Relaxed structures: BaSrTi2O6

Biaxial strain was applied to BaSrTi2O6 in the (001) plane. Positive strain is tensile. The atoms and the rest of the lattice relaxed, so that the only stress is the imposed one.

BaSrTi2O6 (P4/mmm), -1.5% biaxial strain in the (001) plane, relaxed in PBEsol (GPAW):
{"group": "P4/mmm", "cell": {"a": 5.492, "c": 3.977}, "sites": [["Ba", "1b", 0, 0, 0.5], ["O", "2e", 0, 0.5, 0.5], ["O", "4j", 0.2538, 0.2538, 0], ["Sr", "1d", 0.5, 0.5, 0.5], ["Ti", "2f", 0, 0.5, 0]]}

BaSrTi2O6 (P4/mmm), +1.5% biaxial strain in the (001) plane, relaxed in PBEsol (GPAW):
{"group": "P4/mmm", "cell": {"a": 5.66, "c": 3.901}, "sites": [["Ba", "1b", 0, 0, 0.5], ["O", "2e", 0, 0.5, 0.5], ["O", "4j", 0.2539, 0.2539, 0], ["Sr", "1d", 0.5, 0.5, 0.5], ["Ti", "2f", 0, 0.5, 0]]}

BaSrTi2O6 (P4/mmm), +3% biaxial strain in the (001) plane, relaxed in PBEsol (GPAW):
{"group": "P4/mmm", "cell": {"a": 5.743, "c": 3.869}, "sites": [["Ba", "1b", 0, 0, 0.5], ["O", "2e", 0, 0.5, 0.5], ["O", "4j", 0.254, 0.254, 0], ["Sr", "1d", 0.5, 0.5, 0.5], ["Ti", "2f", 0, 0.5, 0]]}

BaSrTi2O6 (P4/mmm), +3% biaxial strain in the (001) plane, other dimensions held, relaxed in PBEsol (GPAW):
{"group": "P4/mmm", "cell": {"a": 5.743, "c": 3.937}, "sites": [["Ba", "1b", 0, 0, 0.5], ["O", "2e", 0, 0.5, 0.5], ["O", "4j", 0.2536, 0.2536, 0], ["Sr", "1d", 0.5, 0.5, 0.5], ["Ti", "2f", 0, 0.5, 0]]}
